Relaxed structures: GaS

The crystal structure of GaS was changed from Pnnm to P21/c, NiAs type or wurtzite. The composition was held, and the atoms and the lattice relaxed within each structure's symmetry.

GaS (P63/mmc), started as NiAs type, unstable to distortion according to a learned potential, relaxed in PBEsol (VASP):
{"group": "P6_3/mmc", "cell": {"a": 3.556, "c": 6.428}, "sites": [["Ga", "2a", 0, 0, 0], ["S", "2c", "1/3", "2/3", 0.25]]}

GaS (P63/mmc), started as NiAs type, unstable to distortion according to a learned potential, relaxed in r2SCAN (GPAW):
{"group": "P6_3/mmc", "cell": {"a": 3.584, "c": 6.441}, "sites": [["Ga", "2a", 0, 0, 0], ["S", "2c", "1/3", "2/3", 0.25]]}

GaS (P63/mmc), started as wurtzite, unstable to distortion according to a learned potential, relaxed in PBEsol (VASP) (doubtful):
{"group": "P6_3/mmc", "cell": {"a": 4.373, "c": 5.068}, "sites": [["Ga", "2d", "1/3", "2/3", 0.75], ["S", "2c", "1/3", "2/3", 0.25]]}

GaS (P63/mmc), started as wurtzite, unstable to distortion according to a learned potential, relaxed in r2SCAN (GPAW):
{"group": "P6_3/mmc", "cell": {"a": 4.395, "c": 5.096}, "sites": [["Ga", "2d", "1/3", "2/3", 0.75], ["S", "2c", "1/3", "2/3", 0.25]]}
